Computed properties of Zn3Cd2HgS6 (Pm)

Zn3Cd2HgS6 was derived from Cd5HgS6 (Pm; itself made from CdS by substitution) by replacing 60% of the Cd by Zn in an ordered pattern.

VASP relaxed the cell in PBEsol, with PBE PAW potentials (S, Zn, Cd, Hg), a 450 eV cutoff, Gaussian smearing of 0.02 eV. That geometry also served for the hybrid PBE0 (VASP). A copy was also relaxed with the machine-learned potential MACE-MPA-0+D3(BJ).

Computing times, on virtual CPUs of a shared server
Method | k-points | One run
PBEsol (VASP) | 4×7×3 | not given
MS2 (GPAW) | 4×7×3 | 26 min on 8 CPUs
PBE0 (VASP) | 2×4×2 | not given
MACE-MPA-0+D3(BJ) | n/a | 1.7 s on 1 CPU
One run is the wall time to compute the 12-atom cell from scratch, at fixed geometry with those k-points, plus any analysis of its bands, orbitals and charges, which differs between methods.

Spin-orbit coupling is left out of the properties listed below, though the crystal holds Hg. The formation energy's elemental references include the S8 molecule.

The crystal is monoclinic (Pm). Its primitive cell in extended XYZ format, in Å:
12
Lattice="6.9023 0 -0.0626 0 -3.9374 0 0.0885 0 -9.7" pbc="T T T"
S 0.182 0 -7.358
S 2.456 0 -4.142
S 4.751 0 -0.952
S 3.389 -1.969 -7.201
S 5.672 -1.969 -4.015
S 1.024 -1.969 -0.737
Zn 0.096 0 -9.693
Zn 2.35 0 -6.481
Zn 4.635 0 -3.288
Cd 5.809 -1.969 -6.524
Cd 1.182 -1.969 -3.244
Hg 3.541 -1.969 -9.728

Property | PBEsol | PBE0 | MACE-MPA-0+D3(BJ)
Band gap (eV) | 1.00 | 2.89 | n/a
Formation energy (eV/atom) | −0.626 | n/a | −0.681
Volume per atom (Å³) | 21.97 | n/a | 22.31
Bulk modulus (GPa) | n/a | n/a | 68

In PBEsol the gap is direct; the valence edge is mainly S p. Local-orbital rev-vdW-DF2 in the program CP2K has no result, as it failed a test of convergence. SCAN in the program VASP has no result, as its relaxation didn't settle in 14 steps.

At 0 K, MACE-MPA-0+D3(BJ) finds no imaginary vibration in a supercell of 48 atoms. Its PBEsol energy of mixing from Cd5HgS6 and Zn5HgS6 in the Pm structure is +7 meV/atom.